Relaxed structures: CsK2Au3C6

In CsK2Au3C6, every Au atom was replaced by Cu or Ag. Each began in the structure of CsK2Au3C6, and the atoms and the lattice relaxed within its symmetry.

CsK2Au3C6 (C2/m), relaxed in HSE06 (VASP):
{"group": "C2/m", "cell": {"a": 12.097, "b": 6.458, "c": 8.28, "beta": 98.2}, "sites": [["Au", "2a", 0, 0, 0], ["Au", "4i", 0.1597, 0.5, 0.3198], ["C", "4i", 0.0377, 0.5, 0.4569], ["C", "4i", 0.1346, 0, 0.8879], ["C", "4i", 0.2157, 0, 0.8124], ["Cs", "2c", 0, 0, 0.5], ["K", "4i", 0.1643, 0.5, 0.8339]]}

CsK2Au3C6 (C2/m), relaxed in PBEsol (GPAW):
{"group": "C2/m", "cell": {"a": 12.011, "b": 6.309, "c": 8.189, "beta": 99.56}, "sites": [["Au", "2a", 0, 0, 0], ["Au", "4i", 0.1587, 0.5, 0.318], ["C", "4i", 0.0377, 0.5, 0.4561], ["C", "4i", 0.1347, 0, 0.8889], ["C", "4i", 0.2168, 0, 0.8135], ["Cs", "2c", 0, 0, 0.5], ["K", "4i", 0.1632, 0.5, 0.8331]]}

CsK2Cu3C6 (C2/m), relaxed in PBEsol (GPAW):
{"group": "C2/m", "cell": {"a": 11.55, "b": 6.311, "c": 7.972, "beta": 96.32}, "sites": [["C", "4i", 0.0402, 0.5, 0.4531], ["C", "4i", 0.1317, 0, 0.891], ["C", "4i", 0.219, 0, 0.8103], ["Cs", "2c", 0, 0, 0.5], ["Cu", "2a", 0, 0, 0], ["Cu", "4i", 0.1587, 0.5, 0.3179], ["K", "4i", 0.1651, 0.5, 0.8324]]}

CsK2Cu3C6 (C2/m), relaxed in r2SCAN (VASP):
{"group": "C2/m", "cell": {"a": 11.591, "b": 6.383, "c": 8.009, "beta": 95.6}, "sites": [["C", "4i", 0.0401, 0.5, 0.4533], ["C", "4i", 0.1323, 0, 0.8917], ["C", "4i", 0.2192, 0, 0.8112], ["Cs", "2c", 0, 0, 0.5], ["Cu", "2a", 0, 0, 0], ["Cu", "4i", 0.1586, 0.5, 0.3176], ["K", "4i", 0.1651, 0.5, 0.8316]]}

CsK2Ag3C6 (C2/m), relaxed in HSE06 (VASP):
{"group": "C2/m", "cell": {"a": 12.323, "b": 6.452, "c": 8.308, "beta": 99.21}, "sites": [["Ag", "2a", 0, 0, 0], ["Ag", "4i", 0.1597, 0.5, 0.3196], ["C", "4i", 0.037, 0.5, 0.4576], ["C", "4i", 0.1353, 0, 0.8874], ["C", "4i", 0.2148, 0, 0.813], ["Cs", "2c", 0, 0, 0.5], ["K", "4i", 0.1663, 0.5, 0.833]]}

CsK2Ag3C6 (C2/m), relaxed in PBEsol (GPAW):
{"group": "C2/m", "cell": {"a": 12.142, "b": 6.313, "c": 8.179, "beta": 99.83}, "sites": [["Ag", "2a", 0, 0, 0], ["Ag", "4i", 0.1589, 0.5, 0.318], ["C", "4i", 0.0374, 0.5, 0.4563], ["C", "4i", 0.1349, 0, 0.8886], ["C", "4i", 0.2161, 0, 0.8134], ["Cs", "2c", 0, 0, 0.5], ["K", "4i", 0.1657, 0.5, 0.8319]]}
